Computed properties of NbV2Mo (P4/mmm)

The starting structure is a calculated one from the Alexandria database (agm001149750).

We optimised the atoms and lattice with plane-wave r2SCAN in our DFT code, keeping the symmetry. We then ran the hybrid HSE06 (our DFT code) on the result. For comparison we relaxed it with PBEsol (our DFT code) and the machine-learned potential PET-OMAD-S.

Computing times, on virtual CPUs of a shared AMD EPYC server
Method | k-points | One run
r2SCAN (our DFT code) | 13×13×7 | 27 s on 1 CPU
r2SCAN (VASP) | 13×13×7 | not given
PBEsol (our DFT code) | 13×13×7 | 20 s on 1 CPU
MS-B86bl (VASP) | 13×13×7 | not given
r2SCAN+SOC (our DFT code) | 13×13×7 | 49 s on 1 CPU
HSE06 (our DFT code) | 12×12×7 | 34 s on 6 CPUs
HSE12 (our DFT code) | 12×12×7 | 36 s on 6 CPUs
PET-OMAD-S | n/a | under 1 s on 1 CPU
One run is the wall time to compute the 4-atom cell from scratch, at fixed geometry with those k-points, plus any analysis of its bands, orbitals and charges, which differs between methods.

The Fermi velocity is from interpolated bands, which at times puts it 10 to 20% too low. HSE06 tends to make a metal's bands too wide and its moments too large, so a GGA is often nearer to measurement. The density of states is a broadened average over interpolated bands, and can be 20% or more from the value at the Fermi level itself.

{"space_group": "P4/mmm (No. 123)", "abc_angstrom": [3.088, 3.088, 6.281], "angles": [90, 90, 90], "sites": [["V", "2h", 0.5, 0.5, 0.2623], ["Nb", "1a", 0, 0, 0], ["Mo", "1b", 0, 0, 0.5]]}

Property | r2SCAN | HSE06 | PBEsol | PET-OMAD-S
Formation energy (eV/atom) | −0.036 | n/a | −0.036 | −0.054
Volume per atom (Å³) | 14.98 | n/a | 14.61 | 14.62
Bulk modulus (GPa) | n/a | n/a | 209 | 179
Density of states at E_F (states/eV per atom) | 1.30 | 1.12 | 1.28 | n/a
Shear modulus (GPa) | n/a | n/a | 27 | 33
Debye temperature from elasticity (K) | n/a | n/a | 251 | 278
Highest phonon at Γ (cm⁻¹) | n/a | n/a | 283 | 284
Mean Fermi velocity (10⁵ m/s) | 4.0 | 4.7 | 4.0 | n/a

It has no band gap in r2SCAN. It has none in HSE06 or HSE12 either.

At 0 K, PBEsol finds no imaginary vibration at the zone centre.